Relaxed structures: MgHg3Te4

Films of MgHg3Te4 with (11-20) faces were cut to different thicknesses. Each has the bulk's composition, and bare surfaces. Indices refer to the conventional cell of the ordered crystal (R3m). On the cubic axes of the simpler crystal in which Mg and Hg aren't told apart, (11-20) is of the type {110}. The in-plane lattice was held at the bulk's, and all atoms relaxed.

The (11-20) surface of MgHg3Te4 (R3m), 4.6 Å film, relaxed in r2SCAN:
16
Lattice="15.2944 0.0032 0 -1.4084 7.9095 0 0 0 15.3012" pbc="T T F"
Te 0.793 1.687 6.227
Te 7.749 5.723 6.226
Te 3.566 7.641 6.229
Te 11.882 3.622 6.3
Hg 3.385 1.782 7.281
Hg 14.498 3.717 7.312
Mg 10.296 5.63 7.316
Hg 6.142 7.783 7.294
Mg 11.001 1.675 7.985
Hg 6.846 3.828 8.007
Hg 2.681 5.737 8.02
Hg 13.794 7.671 7.989
Te 11.178 7.577 9.002
Te 8.453 1.768 9.075
Te 4.271 3.686 9.072
Te 0.088 5.641 9.074

The (11-20) surface of MgHg3Te4 (R3m), 4.6 Å film, relaxed in PBEsol:
16
Lattice="15.1577 0 0 -1.3975 7.8482 0 0 0 15.3012" pbc="T T F"
Te 0.779 1.652 6.248
Te 7.679 5.714 6.227
Te 11.777 3.576 6.259
Te 3.541 7.587 6.25
Hg 3.351 1.768 7.282
Hg 14.353 3.672 7.298
Mg 10.207 5.558 7.347
Hg 6.095 7.753 7.305
Mg 10.906 1.633 7.955
Hg 6.794 3.829 7.996
Hg 2.653 5.692 8.019
Hg 13.655 7.596 8.004
Te 11.078 7.5 9.043
Te 8.378 1.79 9.074
Te 4.24 3.663 9.051
Te 0.081 5.577 9.054

The (11-20) surface of MgHg3Te4 (R3m), 6.9 Å film, relaxed in r2SCAN:
24
Lattice="15.2944 0.0032 0 -1.4084 7.9095 0 0 0 17.6024" pbc="T T F"
Te 0.684 1.501 6.292
Te 7.673 5.442 6.261
Te 3.442 7.422 6.281
Te 11.734 3.448 6.37
Hg 3.367 1.755 7.016
Hg 14.42 3.695 7.028
Mg 10.324 5.719 6.962
Hg 6.117 7.642 6.976
Hg 0.187 0.322 8.801
Te 8.422 1.664 8.801
Mg 11.202 2.143 8.801
Te 4.317 3.682 8.801
Hg 7.2 4.323 8.801
Te 0.086 5.64 8.801
Hg 2.938 6.235 8.801
Te 11.172 7.58 8.801
Hg 3.367 1.755 10.587
Hg 14.42 3.695 10.574
Mg 10.324 5.719 10.64
Hg 6.117 7.642 10.626
Te 11.734 3.448 11.232
Te 0.684 1.501 11.31
Te 7.673 5.442 11.341
Te 3.442 7.422 11.322

The (11-20) surface of MgHg3Te4 (R3m), 6.9 Å film, relaxed in PBEsol:
24
Lattice="15.1577 0 0 -1.3975 7.8482 0 0 0 17.6024" pbc="T T F"
Te 0.675 1.49 6.319
Te 7.577 5.388 6.282
Te 3.406 7.366 6.308
Te 11.64 3.414 6.354
Hg 3.334 1.743 7.038
Hg 14.297 3.669 7.048
Mg 10.22 5.665 6.986
Hg 6.061 7.586 7
Hg 0.167 0.3 8.801
Te 8.363 1.654 8.801
Mg 11.132 2.166 8.801
Te 4.286 3.659 8.801
Hg 7.135 4.257 8.801
Te 0.09 5.606 8.801
Hg 2.91 6.168 8.801
Te 11.084 7.537 8.801
Hg 3.334 1.743 10.564
Hg 14.297 3.669 10.555
Mg 10.22 5.665 10.616
Hg 6.061 7.586 10.602
Te 11.64 3.414 11.248
Te 0.675 1.49 11.284
Te 7.577 5.388 11.32
Te 3.406 7.366 11.294

The (11-20) surface of MgHg3Te4 (R3m), 9.2 Å film, relaxed in r2SCAN:
32
Lattice="15.2944 0.0032 0 -1.4084 7.9095 0 0 0 19.9036" pbc="T T F"
Te 0.72 1.597 6.214
Te 7.66 5.574 6.155
Te 3.545 7.594 6.168
Te 11.771 3.489 6.326
Hg 3.345 1.739 7.188
Hg 14.406 3.678 7.204
Mg 10.233 5.616 7.154
Hg 6.168 7.711 7.183
Hg 2.811 5.869 8.183
Hg 6.931 3.996 8.318
Hg -1.336 7.846 8.329
Mg 11.185 2.102 8.642
Te 11.14 7.54 8.902
Te 8.423 1.671 9.03
Te 4.228 3.602 9.031
Te 0.1 5.54 9.003
Te 0.804 1.585 10.901
Te 7.719 5.626 10.874
Te 3.523 7.557 10.873
Te 11.844 3.585 11.002
Mg 10.48 6.057 11.261
Hg 7.636 0.042 11.585
Hg -0.632 3.891 11.574
Hg 3.515 1.914 11.72
Mg 10.937 1.661 12.749
Hg 6.872 3.756 12.721
Hg 2.641 5.694 12.716
Hg 13.701 7.633 12.7
Te 11.067 7.444 13.578
Te 8.364 1.619 13.749
Te 4.249 3.639 13.735
Te 0.016 5.552 13.69

The (11-20) surface of MgHg3Te4 (R3m), 9.2 Å film, relaxed in PBEsol:
32
Lattice="15.1577 0 0 -1.3975 7.8482 0 0 0 19.9036" pbc="T T F"
Te 7.577 5.476 6.216
Te 3.475 7.463 6.237
Te 0.692 1.533 6.268
Te 11.661 3.459 6.29
Hg 3.305 1.703 7.173
Hg 14.275 3.633 7.17
Mg 10.14 5.548 7.227
Hg 6.083 7.61 7.169
Hg 2.823 5.936 8.443
Hg 0.075 0.075 8.54
Hg 6.933 4.008 8.468
Mg 11.104 2.091 8.612
Te 8.356 1.621 8.999
Te 4.2 3.553 9.003
Te 0.067 5.51 8.954
Te 11.039 7.489 8.953
Te 0.765 1.586 10.95
Te 7.657 5.545 10.905
Te 3.501 7.477 10.901
Te 11.738 3.565 10.95
Mg 10.405 6.015 11.292
Hg 7.631 0.084 11.436
Hg -0.623 3.999 11.364
Hg 3.522 2.012 11.46
Mg 10.839 1.624 12.676
Hg 6.782 3.686 12.734
Hg 2.606 5.627 12.73
Hg 13.577 7.557 12.733
Te -0.007 5.458 13.635
Te 10.962 7.383 13.613
Te 8.276 1.552 13.688
Te 4.174 3.539 13.666

The (11-20) surface of MgHg3Te4 (R3m), 11.5 Å film, relaxed in r2SCAN:
40
Lattice="15.2944 0.0032 0 -1.4084 7.9095 0 0 0 22.2049" pbc="T T F"
Te 7.645 5.428 6.215
Te 3.444 7.416 6.226
Te 0.665 1.476 6.252
Te 11.72 3.41 6.354
Hg 6.097 7.595 7.026
Hg 3.323 1.681 7.054
Hg 14.388 3.622 7.075
Mg 10.252 5.61 7.072
Hg 7.08 4.129 8.639
Hg 2.866 6.089 8.631
Hg 0.088 0.156 8.66
Mg 11.187 2.079 8.734
Te 8.419 1.597 8.821
Te 4.258 3.6 8.821
Te 0.048 5.563 8.818
Te 11.124 7.528 8.821
Hg 7.675 0.047 11.102
Te 0.714 1.546 11.102
Hg 3.527 2.055 11.102
Te 11.769 3.529 11.102
Hg -0.694 4.024 11.102
Te 7.727 5.505 11.102
Mg 10.498 6.049 11.102
Te 3.477 7.465 11.102
Te 8.419 1.597 13.384
Te 4.258 3.6 13.383
Te 0.048 5.563 13.386
Te 11.124 7.528 13.384
Hg 0.088 0.156 13.545
Mg 11.187 2.079 13.471
Hg 7.08 4.129 13.566
Hg 2.866 6.089 13.574
Hg 14.388 3.622 15.13
Mg 10.252 5.61 15.132
Hg 3.323 1.681 15.151
Hg 6.097 7.595 15.178
Te 11.72 3.41 15.851
Te 0.665 1.476 15.953
Te 7.645 5.428 15.989
Te 3.444 7.416 15.979

The (11-20) surface of MgHg3Te4 (R3m), 11.5 Å film, relaxed in PBEsol:
40
Lattice="15.1577 0 0 -1.3975 7.8482 0 0 0 22.2049" pbc="T T F"
Te 0.655 1.467 6.306
Te 11.62 3.378 6.348
Te 7.546 5.373 6.261
Te 3.405 7.355 6.279
Hg 3.294 1.672 7.098
Hg 14.258 3.598 7.111
Mg 10.145 5.549 7.13
Hg 6.041 7.537 7.068
Hg 0.088 0.148 8.694
Mg 11.102 2.081 8.737
Hg 7.016 4.082 8.671
Hg 2.837 6.032 8.666
Te 8.347 1.584 8.847
Te 0.052 5.524 8.846
Te 11.037 7.478 8.838
Te 4.225 3.576 8.852
Hg 7.61 0.045 11.102
Te 0.712 1.531 11.102
Hg 3.499 2.035 11.102
Te 11.672 3.509 11.102
Hg -0.68 3.988 11.102
Te 7.644 5.456 11.102
Mg 10.4 6.012 11.102
Te 3.441 7.402 11.102
Te 8.347 1.584 13.358
Te 4.225 3.576 13.353
Te 0.052 5.524 13.359
Te 11.037 7.478 13.367
Hg 0.088 0.148 13.511
Mg 11.102 2.081 13.468
Hg 7.016 4.082 13.534
Hg 2.837 6.032 13.539
Hg 3.294 1.672 15.107
Hg 14.258 3.598 15.094
Mg 10.145 5.549 15.075
Hg 6.041 7.537 15.137
Te 0.655 1.467 15.899
Te 11.62 3.378 15.857
Te 7.546 5.373 15.944
Te 3.405 7.355 15.926
